Relaxed structures: SnGeSi2O8

In SnGeSi2O8, every Si atom was replaced by C or Hf. Each began in the structure of SnGeSi2O8, and the atoms and the lattice relaxed within its symmetry.

SnGeC2O8 (Cmm2), held on the lattice of SnGeSi2O8, relaxed in PBE (GPAW):
{"group": "Cmm2", "cell": {"a": 6.22, "b": 6.353, "c": 5.807}, "sites": [["C", "2a", 0, 0, 0.804], ["C", "2b", 0, 0.5, 0.9423], ["Ge", "2a", 0, 0, 0.3735], ["O", "4d", 0.1854, 0.5, 0.968], ["O", "4d", 0.2418, 0, 0.5334], ["O", "4e", 0, 0.183, 0.7923], ["O", "4e", 0, 0.2274, 0.2133], ["Sn", "2b", 0, 0.5, 0.3661]]}
